Crystal record: Sr2IrMnO6 (P21/c)

The starting structure is that of Sr2OsInO6 (P21/c), with In replaced by Mn, and Os replaced by Ir.

Method
VASP relaxed the atoms and the lattice in PBE+U, with PBE PAW potentials (O, Mn_pv, Sr_sv, Ir), a 520 eV cutoff, Gaussian smearing of 0.05 eV, U = 3.9 eV on Mn d and 5×4×3 k-points along the computed cell's own vectors. r2SCAN was run once at that geometry, with no U, from the same starting spins. The spins are collinear and spin–orbit coupling is left out, so no moment has an orbital part. An atom's moment is the part within a sphere round it, so the atoms' moments needn't add up to the cell's. In a test, such moments on V to Ni lay typically 0.2 to 0.4 μB from measured ordered moments. In a test, a search of spin orders like the one below ended with antiparallel spins for three in four known antiferromagnets, and with parallel ones for seven in eight ferromagnets.

Computing times, on virtual CPUs of a shared Intel Xeon server
Method | k-points | Work | Runs | Total CPU time
PBE+U (VASP) | 5×4×3 | 1 cell of 20 atoms, relaxed | 15 | 11 h
r2SCAN (VASP) | 5×4×3 | 1 cell of 20 atoms, fixed geometry | 1 | 84 min
A total includes any relaxation, mostly from another method's geometry, and further runs for band edges, spin states, other properties or references, whose cells and meshes can differ.

The PBE+U formation energy is against the pure elements, each relaxed by the same method but with no U on Mn. It includes the fitted corrections of Wang et al. (2021) that the Materials Project uses: −0.687 eV for each O and −1.668 eV for each Mn. In a test on known compounds, such values lay typically 0.05 eV per atom from measured enthalpies, and over 0.18 in one case of ten. It doesn't show whether the crystal is stable against other compounds.

Structure
The crystal is monoclinic (P21/c). Its 20-atom cell in extended XYZ format, in Å:
20
Lattice="5.689 0 -0.0048 0 5.7243 0 -5.6627 0 8.031" pbc="T T T"
O -3.209 2.781 6.104
O -0.378 0.081 2.089
O 3.236 2.944 1.922
O 0.404 5.643 5.937
O 1.569 1.171 3.732
O -1.262 1.691 7.748
O -1.543 4.553 4.294
O 1.288 4.033 0.278
O 1.162 4.149 3.723
O -1.669 4.437 7.738
O -1.136 1.575 4.303
O 1.696 1.287 0.288
Mn -2.831 2.862 4.016
Mn 0 0 0
Sr -2.789 0.197 6.021
Sr 0.042 2.665 2.005
Sr 2.816 5.527 2.005
Sr -0.016 3.059 6.021
Ir 0.013 0 4.013
Ir 2.845 2.862 -0.002

Spin moments in μB, in the same order of atoms:
PBE+U: −0.15 −0.15 −0.15 −0.15 −0.15 −0.15 −0.15 −0.15 −0.15 −0.15 −0.15 −0.15 4.43 4.43 −0.02 −0.02 −0.02 −0.02 −1.35 −1.35
r2SCAN: −0.13 −0.13 −0.13 −0.13 −0.14 −0.14 −0.14 −0.14 −0.13 −0.13 −0.13 −0.13 4.18 4.18 −0.01 −0.01 −0.01 −0.01 −1.31 −1.31

Results
Property | Method and value
Net spin moment of the 20-atom cell | PBE+U gives 4.00 μB, r2SCAN gives 4.00 μB
Formation energy | PBE+U gives −2.295 eV/atom
Volume | PBE+U gives 13.07 Å³ per atom

In PBE+U the state given has antiparallel spins that don't cancel, and a gap at the computed k-points. Its spins started with sizes of 5 μB on Mn and 1 μB on Ir. The crystal was first relaxed from a start with parallel spins, and two other patterns of signs were then tried at that geometry. The lower lay 88 meV per atom of Ir or Mn below the first state, so it was relaxed in its turn and is the one given. The first had parallel spins, with a net moment of 9.59 μB for this cell. An order that wasn't tried may lie lower. The relaxation kept the symmetry of the atoms and their starting spins. Any distortions of under 0.02 Å were then averaged out.